Relaxed structures: Sc3GaAl4N8

One point defect at a time was put into Sc3GaAl4N8: N vacancy (next to 3 Al and 3 Sc); N vacancy (next to 3 Al, 1 Ga and 2 Sc). The perfect cell has 32 atoms. Its lattice was held, and the atoms relaxed.

A neutral N vacancy (next to 3 Al and 3 Sc) in Sc3GaAl4N8 (R-3m), 32-atom cell, relaxed in PBE (VASP):
{"group": "R3m", "cell": {"a": 6.049, "c": 29.657}, "sites": [["Al", "3a", 0, 0, 0.2498], ["Al", "3a", 0, 0, 0.7507], ["Al", "9b", 0.0111, 0.5056, 0.2515], ["Al", "9b", 0.1667, 0.3334, 0.0832], ["Ga", "3a", 0, 0, 0.4994], ["Ga", "3a", 0, 0, 0.9998], ["N", "3a", 0, 0, 0.1219], ["N", "3a", 0, 0, 0.3781], ["N", "3a", 0, 0, 0.6222], ["N", "9b", 0.0056, 0.5028, 0.1213], ["N", "9b", 0.0087, 0.5043, 0.6202], ["N", "9b", 0.1699, 0.3397, 0.7118], ["N", "9b", 0.17, 0.34, 0.2118], ["Sc", "9b", 0.0007, 0.5003, 0.0009], ["Sc", "9b", 0.1686, 0.3373, 0.8327]]}

A neutral N vacancy (next to 3 Al, 1 Ga and 2 Sc) in Sc3GaAl4N8 (R-3m), 32-atom cell, relaxed in PBE (VASP):
31
Lattice="-3.0246 5.2387 0 3.0246 5.2387 0 -3.0246 -1.7462 -9.8857" pbc="T T T"
Ga -5.911 3.572 -9.789
N -3.04 1.738 -8.563
N -1.518 4.36 -8.532
N -3.032 6.983 -8.532
Al -1.526 2.612 -7.433
Al -2.96 5.276 -7.352
Al -0.081 5.274 -7.358
Al -1.522 7.77 -7.358
N -1.545 0.859 -6.343
N -3.053 3.471 -6.343
N 0.011 3.499 -6.333
N -1.494 6.122 -6.258
Sc 1.502 4.36 -4.956
Sc -0.026 1.743 -4.92
Sc -1.528 4.344 -4.92
Ga -0.018 6.974 -4.881
N -1.557 2.593 -3.615
N -3.034 5.233 -3.622
N -0.004 5.269 -3.614
N -1.488 7.839 -3.614
Al -1.499 0.866 -2.466
Al -3.024 3.508 -2.466
Al 0.008 3.497 -2.473
Al -1.518 6.108 -2.465
N -0.001 1.745 -1.375
N -1.514 4.366 -1.375
N 1.544 4.384 -1.344
N -0.007 6.981 -1.331
Sc -1.514 2.618 -0.029
Sc 1.524 2.662 -0.04
Sc 0.043 5.228 -0.04
